Crystal record: Pd2Ag3 (C2/m)

This crystal was modelled from Au2Ag3 (C2/m) by replacing Au by Pd.

How was it computed?
We optimised the atoms and lattice with plane-wave r2SCAN in our DFT code, keeping the symmetry. For comparison we relaxed it with the hybrid HSE06 (our DFT code) and PBEsol (our DFT code).

Computing times, on virtual CPUs of a shared AMD EPYC server
Method | k-points | One run
r2SCAN (our DFT code) | 11×11×8 | 90 s on 1 CPU
PBEsol (our DFT code) | 11×11×8 | 74 s on 1 CPU
r2SCAN+D3(BJ)+SOC (our DFT code) | 11×11×8 | 2 min on 2 CPUs
HSE06 (our DFT code) | 9×9×7 | 69 s on 6 CPUs
RPA@r2SCAN (VASP) | n/a | not given
One run is the wall time to compute the 5-atom cell from scratch, at fixed geometry with those k-points, plus any analysis of its bands, orbitals and charges, which differs between methods. The RPA's time for a cell covers about twenty starts of its program, on the primitive cell and several k-meshes, which count as one run.

HSE06 tends to make a metal's bands too wide and its moments too large, so a GGA is often nearer to measurement. The density of states is a broadened average over interpolated bands, and can be 20% or more from the value at the Fermi level itself.

What does the calculation predict?
Property | r2SCAN | HSE06 | PBEsol
Formation energy (eV/atom) | −0.084 | −0.125 | −0.053
Volume per atom (Å³) | 16.22 | 16.47 | 15.71
Bulk modulus (GPa) | n/a | n/a | 150
Density of states at E_F (states/eV per atom) | 0.27 | 0.22 | 0.31
Shear modulus (GPa) | n/a | n/a | 49
Debye temperature from elasticity (K) | n/a | n/a | 278

It has no band gap in r2SCAN, and the states at the Fermi level are mainly Pd d, Ag s and Pd s. It has none in HSE06 either. The machine-learned potential MACE-MPA-0 disagrees on the bulk modulus, giving 109 GPa.

What has been measured?
A sample of this composition has been made, with a cell that fits Fm-3m (McKeehan, 1922).

What is known of its stability?
At 0 K, r2SCAN finds no imaginary vibration at the zone centre. The RPA's numerical error is about 5 meV per atom in a crystal with a clear gap and 15 in one without, or at times three times that, so it doesn't resolve smaller differences. In RPA@r2SCAN (VASP), at the r2SCAN geometry, this crystal's formation energy from the elements is −0.079 eV/atom.

Where are the atoms?
The crystal is monoclinic, C2/m (No. 12), with a = 8.946 Å, b = 4.030 Å, c = 6.323 Å, β = 134.7°. Its sites are Ag 2a (0, 0, 0), 4i (0.403, 0, 0.203); Pd 4i (0.199, 0, 0.599).